Computed properties of SrCaNb2O6 (I-42m)

This crystal was derived from SrCaRu2O6 (I-42m; itself made from SrRuO3 by substitution) by replacing Ru by Nb.

We optimised the atoms and lattice with plane-wave PBEsol in VASP, keeping the symmetry. For comparison we relaxed it with the machine-learned potential SevenNet-0.

Computing times, on virtual CPUs of a shared server
Method | k-points | One run
PBEsol (VASP) | 7×7×7 | 3.7 min on 1 CPU
SevenNet-0 | n/a | under 1 s on 1 CPU
One run is the wall time to compute the 10-atom cell from scratch, at fixed geometry with those k-points, plus any analysis of its bands, orbitals and charges, which differs between methods.

A machine-learned potential finds that this structure, once disturbed, distorts and gains at least 10 meV per atom. The density of states is a broadened average over interpolated bands, and can be 20% or more from the value at the Fermi level itself.

The crystal is tetragonal, I-42m (No. 121), with a = 5.580 Å, c = 8.062 Å. Its sites are O 8i (0.198, 0.198, 0.257), 4c (0, 1/2, 0); Ca 2b (0, 0, 1/2); Sr 2a (0, 0, 0); Nb 4d (0, 1/2, 1/4).

At 0 K, SevenNet-0 finds it unstable, with imaginary vibration at the zone centre (down to 81i cm⁻¹).

Method | Formation energy (eV/atom) | Volume per atom (Å³) | Density of states at E_F (states/eV per atom)
PBEsol | −2.940 | 12.55 | 0.29
SevenNet-0 | −2.765 | 13.15 | n/a

It has no band gap in PBEsol, and the states at the Fermi level are mainly Nb d.